Relaxed structures: InGaSe2

Hydrostatic pressure was applied to InGaSe2. The atoms and the lattice relaxed at each pressure.

InGaSe2 (I4/mcm), unstable to distortion according to a learned potential, relaxed in N12 (VASP):
{"group": "I4/mcm", "cell": {"a": 8.002, "c": 6.29}, "sites": [["Ga", "4b", 0, 0.5, 0.25], ["In", "4a", 0, 0, 0.25], ["Se", "8h", 0.163, 0.337, 0.5]]}

InGaSe2 (I4/mcm), unstable to distortion according to a learned potential, relaxed in r2SCAN+D3(BJ) (our DFT code):
{"group": "I4/mcm", "cell": {"a": 8.022, "c": 6.291}, "sites": [["Ga", "4b", 0, 0.5, 0.25], ["In", "4a", 0, 0, 0.25], ["Se", "8h", 0.1629, 0.3371, 0.5]]}

InGaSe2 (I4/mcm), unstable to distortion according to a learned potential, relaxed in HISS+SOC (our DFT code):
{"group": "I4/mcm", "cell": {"a": 8.097, "c": 6.333}, "sites": [["Ga", "4b", 0, 0.5, 0.25], ["In", "4a", 0, 0, 0.25], ["Se", "8h", 0.1594, 0.3406, 0.5]]}

InGaSe2 (I4/mcm), at 0.5 GPa, relaxed in r2SCAN (our DFT code):
{"group": "I4/mcm", "cell": {"a": 8.066, "c": 6.308}, "sites": [["Ga", "4b", 0, 0.5, 0.25], ["In", "4a", 0, 0, 0.25], ["Se", "8h", 0.162, 0.338, 0.5]]}

InGaSe2 (I4/mcm), at 0.5 GPa, relaxed in PBEsol (VASP):
{"group": "I4/mcm", "cell": {"a": 7.857, "c": 6.264}, "sites": [["Ga", "4b", 0, 0.5, 0.25], ["In", "4a", 0, 0, 0.25], ["Se", "8h", 0.1679, 0.3321, 0.5]]}

InGaSe2 (I4/mcm), at 0.5 GPa, relaxed in LDA (our DFT code):
{"group": "I4/mcm", "cell": {"a": 7.752, "c": 6.192}, "sites": [["Ga", "4b", 0, 0.5, 0.25], ["In", "4a", 0, 0, 0.25], ["Se", "8h", 0.169, 0.331, 0.5]]}

InGaSe2 (I4/mcm), at 0.5 GPa, relaxed in N12 (VASP):
{"group": "I4/mcm", "cell": {"a": 7.94, "c": 6.269}, "sites": [["Ga", "4b", 0, 0.5, 0.25], ["In", "4a", 0, 0, 0.25], ["Se", "8h", 0.1643, 0.3357, 0.5]]}

InGaSe2 (I4/mcm), at 0.5 GPa, relaxed in r2SCAN+D3(BJ) (our DFT code):
{"group": "I4/mcm", "cell": {"a": 7.974, "c": 6.274}, "sites": [["Ga", "4b", 0, 0.5, 0.25], ["In", "4a", 0, 0, 0.25], ["Se", "8h", 0.1639, 0.3361, 0.5]]}

InGaSe2 (I4/mcm), at 0.5 GPa, relaxed in HISS+SOC (our DFT code):
{"group": "I4/mcm", "cell": {"a": 8.044, "c": 6.312}, "sites": [["Ga", "4b", 0, 0.5, 0.25], ["In", "4a", 0, 0, 0.25], ["Se", "8h", 0.1605, 0.3395, 0.5]]}

InGaSe2 (I4/mcm), at 0.5 GPa, relaxed in HSE06 (VASP):
{"group": "I4/mcm", "cell": {"a": 8.063, "c": 6.346}, "sites": [["Ga", "4b", 0, 0.5, 0.25], ["In", "4a", 0, 0, 0.25], ["Se", "8h", 0.1615, 0.3385, 0.5]]}

InGaSe2 (I4/mcm), at 1 GPa, relaxed in r2SCAN (our DFT code):
{"group": "I4/mcm", "cell": {"a": 8.017, "c": 6.29}, "sites": [["Ga", "4b", 0, 0.5, 0.25], ["In", "4a", 0, 0, 0.25], ["Se", "8h", 0.163, 0.337, 0.5]]}

InGaSe2 (I4/mcm), at 1 GPa, relaxed in PBEsol (VASP):
{"group": "I4/mcm", "cell": {"a": 7.81, "c": 6.247}, "sites": [["Ga", "4b", 0, 0.5, 0.25], ["In", "4a", 0, 0, 0.25], ["Se", "8h", 0.169, 0.331, 0.5]]}

InGaSe2 (I4/mcm), at 1 GPa, relaxed in LDA (our DFT code):
{"group": "I4/mcm", "cell": {"a": 7.713, "c": 6.178}, "sites": [["Ga", "4b", 0, 0.5, 0.25], ["In", "4a", 0, 0, 0.25], ["Se", "8h", 0.1699, 0.3301, 0.5]]}

InGaSe2 (I4/mcm), at 1 GPa, relaxed in N12 (VASP):
{"group": "I4/mcm", "cell": {"a": 7.888, "c": 6.251}, "sites": [["Ga", "4b", 0, 0.5, 0.25], ["In", "4a", 0, 0, 0.25], ["Se", "8h", 0.1655, 0.3345, 0.5]]}

InGaSe2 (I4/mcm), at 1 GPa, relaxed in r2SCAN+D3(BJ) (our DFT code):
{"group": "I4/mcm", "cell": {"a": 7.929, "c": 6.257}, "sites": [["Ga", "4b", 0, 0.5, 0.25], ["In", "4a", 0, 0, 0.25], ["Se", "8h", 0.1648, 0.3352, 0.5]]}

InGaSe2 (I4/mcm), at 1 GPa, relaxed in HISS+SOC (our DFT code):
{"group": "I4/mcm", "cell": {"a": 7.995, "c": 6.294}, "sites": [["Ga", "4b", 0, 0.5, 0.25], ["In", "4a", 0, 0, 0.25], ["Se", "8h", 0.1615, 0.3385, 0.5]]}

InGaSe2 (I4/mcm), at 1 GPa, relaxed in HSE06 (VASP):
{"group": "I4/mcm", "cell": {"a": 8.018, "c": 6.335}, "sites": [["Ga", "4b", 0, 0.5, 0.25], ["In", "4a", 0, 0, 0.25], ["Se", "8h", 0.1624, 0.3376, 0.5]]}

InGaSe2 (I4/mcm), at 2 GPa, relaxed in r2SCAN (our DFT code):
{"group": "I4/mcm", "cell": {"a": 7.928, "c": 6.258}, "sites": [["Ga", "4b", 0, 0.5, 0.25], ["In", "4a", 0, 0, 0.25], ["Se", "8h", 0.1648, 0.3352, 0.5]]}

InGaSe2 (I4/mcm), at 2 GPa, relaxed in PBEsol (VASP):
{"group": "I4/mcm", "cell": {"a": 7.73, "c": 6.218}, "sites": [["Ga", "4b", 0, 0.5, 0.25], ["In", "4a", 0, 0, 0.25], ["Se", "8h", 0.1707, 0.3293, 0.5]]}

InGaSe2 (I4/mcm), at 2 GPa, relaxed in LDA (our DFT code):
{"group": "I4/mcm", "cell": {"a": 7.642, "c": 6.152}, "sites": [["Ga", "4b", 0, 0.5, 0.25], ["In", "4a", 0, 0, 0.25], ["Se", "8h", 0.1715, 0.3285, 0.5]]}

InGaSe2 (I4/mcm), at 2 GPa, relaxed in N12 (VASP):
{"group": "I4/mcm", "cell": {"a": 7.797, "c": 6.217}, "sites": [["Ga", "4b", 0, 0.5, 0.25], ["In", "4a", 0, 0, 0.25], ["Se", "8h", 0.1675, 0.3325, 0.5]]}

InGaSe2 (I4/mcm), at 2 GPa, relaxed in r2SCAN+D3(BJ) (our DFT code):
{"group": "I4/mcm", "cell": {"a": 7.843, "c": 6.224}, "sites": [["Ga", "4b", 0, 0.5, 0.25], ["In", "4a", 0, 0, 0.25], ["Se", "8h", 0.1666, 0.3334, 0.5]]}

InGaSe2 (I4/mcm), at 2 GPa, relaxed in HISS+SOC (our DFT code):
{"group": "I4/mcm", "cell": {"a": 7.909, "c": 6.262}, "sites": [["Ga", "4b", 0, 0.5, 0.25], ["In", "4a", 0, 0, 0.25], ["Se", "8h", 0.1633, 0.3367, 0.5]]}

InGaSe2 (I4/mcm), at 2 GPa, relaxed in HSE06 (VASP):
{"group": "I4/mcm", "cell": {"a": 7.915, "c": 6.29}, "sites": [["Ga", "4b", 0, 0.5, 0.25], ["In", "4a", 0, 0, 0.25], ["Se", "8h", 0.1646, 0.3354, 0.5]]}
